Relaxed structures: Ba2ZrTiO6

Biaxial strain was applied to Ba2ZrTiO6 in the (100) plane. Positive strain is tensile. The atoms and the rest of the lattice relaxed, so that the only stress is the imposed one.

Ba2ZrTiO6 (P4/mmm), -0.5% biaxial strain in the (100) plane, relaxed in PBEsol (VASP):
{"group": "Pmmm", "cell": {"a": 4.085, "b": 4.118, "c": 8.1}, "sites": [["Ba", "2t", 0.5, 0.5, 0.2398], ["O", "1b", 0.5, 0, 0], ["O", "1d", 0.5, 0, 0.5], ["O", "1e", 0, 0.5, 0], ["O", "1g", 0, 0.5, 0.5], ["O", "2q", 0, 0, 0.2384], ["Ti", "1a", 0, 0, 0], ["Zr", "1c", 0, 0, 0.5]]}

Ba2ZrTiO6 (P4/mmm), +0.5% biaxial strain in the (100) plane, relaxed in PBEsol (VASP):
{"group": "Pmmm", "cell": {"a": 4.094, "b": 4.126, "c": 8.181}, "sites": [["Ba", "2t", 0.5, 0.5, 0.2394], ["O", "1b", 0.5, 0, 0], ["O", "1d", 0.5, 0, 0.5], ["O", "1e", 0, 0.5, 0], ["O", "1g", 0, 0.5, 0.5], ["O", "2q", 0, 0, 0.2382], ["Ti", "1a", 0, 0, 0], ["Zr", "1c", 0, 0, 0.5]]}

Ba2ZrTiO6 (P4/mmm), +1% biaxial strain in the (100) plane, relaxed in PBEsol (VASP):
{"group": "Pmmm", "cell": {"a": 4.082, "b": 4.147, "c": 8.222}, "sites": [["Ba", "2t", 0.5, 0.5, 0.2392], ["O", "1b", 0.5, 0, 0], ["O", "1d", 0.5, 0, 0.5], ["O", "1e", 0, 0.5, 0], ["O", "1g", 0, 0.5, 0.5], ["O", "2q", 0, 0, 0.2381], ["Ti", "1a", 0, 0, 0], ["Zr", "1c", 0, 0, 0.5]]}

Ba2ZrTiO6 (P4/mmm), +1% biaxial strain in the (100) plane, other dimensions held, relaxed in PBEsol (VASP):
{"group": "Pmmm", "cell": {"a": 4.105, "b": 4.147, "c": 8.222}, "sites": [["Ba", "2t", 0.5, 0.5, 0.2391], ["O", "1b", 0.5, 0, 0], ["O", "1d", 0.5, 0, 0.5], ["O", "1e", 0, 0.5, 0], ["O", "1g", 0, 0.5, 0.5], ["O", "2q", 0, 0, 0.2381], ["Ti", "1a", 0, 0, 0], ["Zr", "1c", 0, 0, 0.5]]}
